Relaxed structures: MoNi3

Films of MoNi3 with (10-10) faces were cut to different thicknesses. Each has the bulk's composition, and bare surfaces. The in-plane lattice was held at the bulk's, and all atoms relaxed.

The (10-10) surface of MoNi3 (P63/mmc), 4.3 Å film, relaxed in r2SCAN:
8
Lattice="5.0306 0 0 0 4.2281 0 0 0 15.8976" pbc="T T F"
Mo 0 1.057 6.754
Ni 2.515 1.057 6.785
Ni 1.248 3.171 7.07
Ni 3.783 3.171 7.07
Ni 1.248 1.057 8.828
Ni 3.783 1.057 8.828
Mo 0 3.171 9.143
Ni 2.515 3.171 9.112

The (10-10) surface of MoNi3 (P63/mmc), 4.3 Å film, relaxed in PBEsol:
8
Lattice="5.0187 0 0 0 4.2068 0 0 0 15.8976" pbc="T T F"
Mo 0 1.052 6.758
Ni 2.509 1.052 6.779
Ni 1.248 3.155 7.071
Ni 3.771 3.155 7.071
Ni 1.248 1.052 8.827
Ni 3.771 1.052 8.827
Mo 0 3.155 9.139
Ni 2.509 3.155 9.119

The (10-10) surface of MoNi3 (P63/mmc), 8.7 Å film, relaxed in r2SCAN:
16
Lattice="5.0306 0 0 0 4.2281 0 0 0 20.2441" pbc="T T F"
Mo 0 1.057 6.624
Ni 2.515 1.057 6.681
Ni 1.266 3.171 7.139
Ni 3.765 3.171 7.139
Ni 1.264 1.057 8.702
Ni 3.767 1.057 8.702
Mo 0 3.171 9.252
Ni 2.515 3.171 9.391
Ni 0 1.057 10.853
Mo 2.515 1.057 10.992
Ni 1.251 3.171 11.542
Ni 3.779 3.171 11.542
Ni 1.249 1.057 13.106
Ni 3.781 1.057 13.106
Ni 0 3.171 13.563
Mo 2.515 3.171 13.62

The (10-10) surface of MoNi3 (P63/mmc), 8.7 Å film, relaxed in PBEsol:
16
Lattice="5.0187 0 0 0 4.2068 0 0 0 20.2441" pbc="T T F"
Mo 0 1.052 6.63
Ni 2.509 1.052 6.685
Ni 1.263 3.155 7.149
Ni 3.756 3.155 7.149
Ni 1.259 1.052 8.706
Ni 3.76 1.052 8.706
Mo 0 3.155 9.263
Ni 2.509 3.155 9.396
Ni 0 1.052 10.848
Mo 2.509 1.052 10.981
Ni 1.251 3.155 11.538
Ni 3.768 3.155 11.538
Ni 1.246 1.052 13.096
Ni 3.772 1.052 13.096
Ni 0 3.155 13.56
Mo 2.509 3.155 13.614

The (10-10) surface of MoNi3 (P63/mmc), 13.0 Å film, relaxed in r2SCAN:
24
Lattice="5.0306 0 0 0 4.2281 0 0 0 24.5905" pbc="T T F"
Mo 0 1.057 6.603
Ni 2.515 1.057 6.679
Ni 1.263 3.171 7.144
Ni 3.767 3.171 7.144
Ni 1.257 1.057 8.697
Ni 3.774 1.057 8.697
Mo 0 3.171 9.276
Ni 2.515 3.171 9.411
Ni 0 1.057 10.849
Mo 2.515 1.057 10.888
Ni 1.241 3.171 11.567
Ni 3.79 3.171 11.567
Ni 1.241 1.057 13.024
Ni 3.79 1.057 13.024
Ni 0 3.171 13.741
Mo 2.515 3.171 13.702
Ni 2.515 1.057 15.179
Mo 0 1.057 15.314
Ni 1.257 3.171 15.894
Ni 3.774 3.171 15.894
Ni 1.263 1.057 17.446
Ni 3.767 1.057 17.446
Ni 2.515 3.171 17.912
Mo 0 3.171 17.988

The (10-10) surface of MoNi3 (P63/mmc), 13.0 Å film, relaxed in PBEsol:
24
Lattice="5.0187 0 0 0 4.2068 0 0 0 24.5905" pbc="T T F"
Mo 0 1.052 6.614
Ni 2.509 1.052 6.683
Ni 1.261 3.155 7.159
Ni 3.758 3.155 7.159
Ni 1.251 1.052 8.705
Ni 3.768 1.052 8.705
Mo 0 3.155 9.292
Ni 2.509 3.155 9.415
Ni 0 1.052 10.849
Mo 2.509 1.052 10.889
Ni 1.241 3.155 11.567
Ni 3.778 3.155 11.567
Ni 1.241 1.052 13.024
Ni 3.778 1.052 13.024
Ni 0 3.155 13.741
Mo 2.509 3.155 13.701
Ni 2.509 1.052 15.175
Mo 0 1.052 15.299
Ni 1.251 3.155 15.886
Ni 3.768 3.155 15.886
Ni 1.261 1.052 17.432
Ni 3.758 1.052 17.432
Ni 2.509 3.155 17.907
Mo 0 3.155 17.977
